Relaxed structures: V2PdCu

One point defect at a time was put into V2PdCu: V vacancy; Pd-on-V antisite; Cu vacancy. The perfect cell has 32 atoms. Its lattice was held, and the atoms relaxed.

V2PdCu (P4/mmm), relaxed in r2SCAN+rVV10:
{"group": "P4/mmm", "cell": {"a": 3.62, "c": 3.956}, "sites": [["Cu", "1c", 0.5, 0.5, 0], ["Pd", "1a", 0, 0, 0], ["V", "2e", 0, 0.5, 0.5]]}

A neutral V vacancy in V2PdCu (P4/mmm), 32-atom cell, relaxed in r2SCAN:
{"group": "Fmmm", "cell": {"a": 7.943, "b": 14.524, "c": 14.524}, "sites": [["Cu", "16k", 0.25, 0.1245, 0.25], ["Cu", "16o", 0.2483, 0.1256, 0.5], ["Pd", "16j", 0.25, 0.25, 0.125], ["Pd", "16n", 0.2438, 0, 0.3772], ["V", "4a", 0, 0, 0], ["V", "8c", 0, 0.25, 0.25], ["V", "8h", 0, 0.2484, 0], ["V", "8i", 0, 0, 0.2445], ["V", "16m", 0, 0.1234, 0.3731], ["V", "16m", 0, 0.1255, 0.1235]]}

A neutral V vacancy in V2PdCu (P4/mmm), 32-atom cell, relaxed in PBEsol:
{"group": "Fmmm", "cell": {"a": 7.886, "b": 14.447, "c": 14.447}, "sites": [["Cu", "16k", 0.25, 0.1246, 0.25], ["Cu", "16o", 0.2483, 0.1256, 0.5], ["Pd", "16j", 0.25, 0.25, 0.1249], ["Pd", "16n", 0.2443, 0, 0.377], ["V", "4a", 0, 0, 0], ["V", "8c", 0, 0.25, 0.25], ["V", "8h", 0, 0.2485, 0], ["V", "8i", 0, 0, 0.245], ["V", "16m", 0, 0.1236, 0.3732], ["V", "16m", 0, 0.1254, 0.1236]]}

A neutral V vacancy in V2PdCu (P4/mmm), 32-atom cell, relaxed in r2SCAN+rVV10:
{"group": "Fmmm", "cell": {"a": 7.913, "b": 14.48, "c": 14.48}, "sites": [["Cu", "16k", 0.25, 0.1245, 0.25], ["Cu", "16o", 0.2482, 0.1256, 0.5], ["Pd", "16j", 0.25, 0.25, 0.125], ["Pd", "16n", 0.2439, 0, 0.3773], ["V", "4a", 0, 0, 0], ["V", "8c", 0, 0.25, 0.25], ["V", "8h", 0, 0.2485, 0], ["V", "8i", 0, 0, 0.2447], ["V", "16m", 0, 0.1231, 0.3735], ["V", "16m", 0, 0.1255, 0.1236]]}

A neutral Pd-on-V antisite in V2PdCu (P4/mmm), 32-atom cell, relaxed in r2SCAN:
{"group": "Fmmm", "cell": {"a": 7.943, "b": 14.524, "c": 14.524}, "sites": [["Cu", "16k", 0.25, 0.1261, 0.25], ["Cu", "16o", 0.2498, 0.1243, 0.5], ["Pd", "4b", 0, 0, 0.5], ["Pd", "16j", 0.25, 0.25, 0.1242], ["Pd", "16n", 0.2472, 0, 0.1266], ["V", "4a", 0, 0, 0], ["V", "8c", 0, 0.25, 0.25], ["V", "8h", 0, 0.2474, 0], ["V", "8i", 0, 0, 0.2474], ["V", "16m", 0, 0.1261, 0.1248], ["V", "16m", 0, 0.1262, 0.3701]]}

A neutral Pd-on-V antisite in V2PdCu (P4/mmm), 32-atom cell, relaxed in PBEsol:
{"group": "Fmmm", "cell": {"a": 7.886, "b": 14.447, "c": 14.447}, "sites": [["Cu", "16k", 0.25, 0.126, 0.25], ["Cu", "16o", 0.2496, 0.1244, 0.5], ["Pd", "4b", 0, 0, 0.5], ["Pd", "16j", 0.25, 0.25, 0.1242], ["Pd", "16n", 0.2477, 0, 0.1266], ["V", "4a", 0, 0, 0], ["V", "8c", 0, 0.25, 0.25], ["V", "8h", 0, 0.2476, 0], ["V", "8i", 0, 0, 0.2475], ["V", "16m", 0, 0.1259, 0.1248], ["V", "16m", 0, 0.1266, 0.3698]]}

A neutral Pd-on-V antisite in V2PdCu (P4/mmm), 32-atom cell, relaxed in r2SCAN+rVV10:
{"group": "Fmmm", "cell": {"a": 7.913, "b": 14.48, "c": 14.48}, "sites": [["Cu", "16k", 0.25, 0.1261, 0.25], ["Cu", "16o", 0.2497, 0.1243, 0.5], ["Pd", "4b", 0, 0, 0.5], ["Pd", "16j", 0.25, 0.25, 0.1242], ["Pd", "16n", 0.2473, 0, 0.1266], ["V", "4a", 0, 0, 0], ["V", "8c", 0, 0.25, 0.25], ["V", "8h", 0, 0.2476, 0], ["V", "8i", 0, 0, 0.2475], ["V", "16m", 0, 0.1261, 0.1248], ["V", "16m", 0, 0.1262, 0.3703]]}

A neutral Cu vacancy in V2PdCu (P4/mmm), 32-atom cell, relaxed in r2SCAN:
{"group": "I4/mmm", "cell": {"a": 10.27, "c": 7.943}, "sites": [["Cu", "2b", 0, 0, 0.5], ["Cu", "4c", 0, 0.5, 0], ["Cu", "8h", 0.2494, 0.2494, 0], ["Pd", "8i", 0, 0.2431, 0], ["Pd", "8j", 0, 0.2499, 0.5], ["V", "16k", 0.1253, 0.3747, 0.25], ["V", "16m", 0.1249, 0.1249, 0.2502]]}

A neutral Cu vacancy in V2PdCu (P4/mmm), 32-atom cell, relaxed in PBEsol:
{"group": "I4/mmm", "cell": {"a": 10.216, "c": 7.886}, "sites": [["Cu", "2b", 0, 0, 0.5], ["Cu", "4c", 0, 0.5, 0], ["Cu", "8h", 0.2496, 0.2496, 0], ["Pd", "8i", 0, 0.2433, 0], ["Pd", "8j", 0, 0.2499, 0.5], ["V", "16k", 0.1254, 0.3746, 0.25], ["V", "16m", 0.1247, 0.1247, 0.2498]]}

A neutral Cu vacancy in V2PdCu (P4/mmm), 32-atom cell, relaxed in r2SCAN+rVV10:
{"group": "I4/mmm", "cell": {"a": 10.239, "c": 7.913}, "sites": [["Cu", "2b", 0, 0, 0.5], ["Cu", "4c", 0, 0.5, 0], ["Cu", "8h", 0.2495, 0.2495, 0], ["Pd", "8i", 0, 0.2431, 0], ["Pd", "8j", 0, 0.2499, 0.5], ["V", "16k", 0.1253, 0.3747, 0.25], ["V", "16m", 0.1248, 0.1248, 0.25]]}
